Relaxed structures: Ag2CuAl2

Films of Ag2CuAl2 with (010) faces were cut to different thicknesses. Each has the bulk's composition, and bare surfaces. Indices refer to the conventional cell of the ordered crystal (Imm2). The in-plane lattice was held at the bulk's, and all atoms relaxed.

The (010) surface of Ag2CuAl2 (Imm2), 3.8 Å film, relaxed in r2SCAN:
10
Lattice="2.9321 0 0 0 13.8622 0 0 0 14.8777" pbc="T T F"
Al 1.466 1.323 6.431
Ag 1.466 4.167 6.42
Ag 1.466 12.422 6.425
Al 1.466 9.686 6.64
Cu 1.466 7.057 6.883
Cu 0 0.126 7.995
Al 0 2.755 8.237
Al 0 8.254 8.447
Ag 0 5.491 8.453
Ag 0 11.098 8.458

The (010) surface of Ag2CuAl2 (Imm2), 3.8 Å film, relaxed in PBEsol:
10
Lattice="2.9383 0 0 0 13.6923 0 0 0 14.8777" pbc="T T F"
Al 1.469 1.309 6.417
Ag 1.469 12.281 6.433
Ag 1.469 4.093 6.456
Al 1.469 9.57 6.604
Cu 1.469 6.978 6.88
Cu 0 0.132 7.998
Al 0 2.724 8.273
Ag 0 5.434 8.444
Ag 0 10.939 8.421
Al 0 8.155 8.46

The (010) surface of Ag2CuAl2 (Imm2), 5.6 Å film, relaxed in r2SCAN:
15
Lattice="2.9321 0 0 0 13.8622 0 0 0 16.7553" pbc="T T F"
Al 1.466 9.64 6.379
Ag 1.466 4.146 6.467
Ag 1.466 12.463 6.501
Al 1.466 1.276 6.742
Cu 1.466 7.125 6.698
Al 0 2.9 8.378
Ag 0 5.63 8.378
Al 0 8.285 8.378
Ag 0 10.928 8.378
Cu 0 13.853 8.378
Al 1.466 1.276 10.013
Cu 1.466 7.125 10.058
Ag 1.466 4.146 10.288
Ag 1.466 12.463 10.254
Al 1.466 9.64 10.376

The (010) surface of Ag2CuAl2 (Imm2), 5.6 Å film, relaxed in PBEsol:
15
Lattice="2.9383 0 0 0 13.6923 0 0 0 16.7553" pbc="T T F"
Al 1.469 9.543 6.396
Ag 1.469 4.068 6.493
Ag 1.469 12.324 6.525
Al 1.469 1.264 6.687
Cu 1.469 7.023 6.708
Cu 0 0.027 8.378
Al 0 2.847 8.378
Ag 0 5.548 8.378
Al 0 8.173 8.378
Ag 0 10.809 8.378
Cu 1.469 7.023 10.048
Al 1.469 1.264 10.069
Ag 1.469 12.324 10.23
Ag 1.469 4.068 10.262
Al 1.469 9.543 10.359

The (010) surface of Ag2CuAl2 (Imm2), 7.5 Å film, relaxed in r2SCAN:
20
Lattice="2.9321 0 0 0 13.8622 0 0 0 18.633" pbc="T T F"
Al 1.466 9.446 6.36
Al 1.466 1.436 6.537
Ag 1.466 4.205 6.543
Ag 1.466 12.646 6.607
Cu 1.466 6.954 6.791
Ag 0 10.862 8.188
Cu 0 0.258 8.331
Al 0 2.847 8.403
Al 0 8.164 8.427
Ag 0 5.561 8.602
Ag 1.466 12.492 10.031
Al 1.466 1.233 10.206
Al 1.466 9.778 10.23
Cu 1.466 7.189 10.302
Ag 1.466 3.931 10.445
Cu 0 0.023 11.842
Ag 0 5.715 12.026
Al 0 8.367 12.096
Ag 0 11.136 12.09
Al 0 2.515 12.273

The (010) surface of Ag2CuAl2 (Imm2), 7.5 Å film, relaxed in PBEsol:
20
Lattice="2.9383 0 0 0 13.6923 0 0 0 18.633" pbc="T T F"
Al 1.469 9.495 6.449
Ag 1.469 4.11 6.496
Al 1.469 1.29 6.551
Ag 1.469 12.364 6.599
Cu 1.469 6.987 6.77
Al 0 2.801 8.316
Cu 0 0.148 8.358
Ag 0 5.525 8.445
Ag 0 10.795 8.366
Al 0 8.101 8.472
Al 1.469 1.255 10.161
Ag 1.469 12.371 10.188
Ag 1.469 3.949 10.266
Cu 1.469 6.994 10.275
Al 1.469 9.647 10.317
Cu 0 0.141 11.863
Ag 0 5.517 12.034
Al 0 8.137 12.082
Ag 0 10.956 12.137
Al 0 2.649 12.184
